Computed properties of MoWIr6Ge8 (R3)

MoWIr6Ge8 was modelled from WRu3Ge4 (R3; itself made from RuGe by substitution) by replacing 50% of the W by Mo in an ordered pattern, then replacing Ru by Ir.

How was it computed?
The geometry is from r2SCAN (VASP, 500 eV cutoff) under symmetry constraints. Values from PBEsol (GPAW) and the machine-learned potential MACE-MPA-0 follow a separate relaxation.

Computing times, on virtual CPUs of a shared AMD EPYC server
Method | k-points | One run
r2SCAN (VASP) | 5×5×5 | not given
r2SCAN (GPAW) | 5×5×5 | 6.6 min on 8 CPUs
PBEsol (GPAW) | 5×5×5 | 2.4 min on 8 CPUs
MACE-MPA-0 | n/a | under 1 s on 1 CPU
One run is the wall time to compute the 16-atom cell from scratch, at fixed geometry with those k-points, plus any analysis of its bands, orbitals and charges, which differs between methods.

The density of states is a broadened average over interpolated bands, and can be 20% or more from the value at the Fermi level itself.

Where are the atoms?
The crystal is trigonal (R3). Its primitive cell in fractional coordinates:
a, b, c = 7.073, 7.073, 7.073 Å; α, β, γ = 120.45°, 120.45°, 59.55°
Ge 0.0441 0.0441 0.9559
Ge 0.5434 0.5434 0.4566
Ge 0.039 0.5318 0.6211
Ge 0.5395 0.0323 0.12
Ge 0.3789 0.039 0.4682
Ge 0.88 0.5395 0.9677
Ge 0.5318 0.3789 0.961
Ge 0.0323 0.88 0.4605
Ir 0.1719 0.6905 0.0422
Ir 0.6713 0.1897 0.5431
Ir 0.9578 0.1719 0.3095
Ir 0.4569 0.6713 0.8103
Ir 0.6905 0.9578 0.8281
Ir 0.1897 0.4569 0.3287
Mo 0.1864 0.1864 0.8136
W 0.6864 0.6864 0.3136

What does the calculation predict?
Property | Method and value
Formation energy (eV/atom) | r2SCAN gives −0.087, PBEsol gives −0.143, MACE-MPA-0 gives −0.144
Volume per atom (Å³) | r2SCAN gives 15.48, PBEsol gives 15.01, MACE-MPA-0 gives 15.11
Bulk modulus (GPa) | MACE-MPA-0 gives 65
Density of states within 0.4 eV of E_F (states/eV per atom) | r2SCAN gives 0.44, PBEsol gives 0.50

It has no band gap in r2SCAN, and the states at the Fermi level are mainly Ir d.

What is known of its stability?
At 0 K, MACE-MPA-0 finds no imaginary vibration at the zone centre.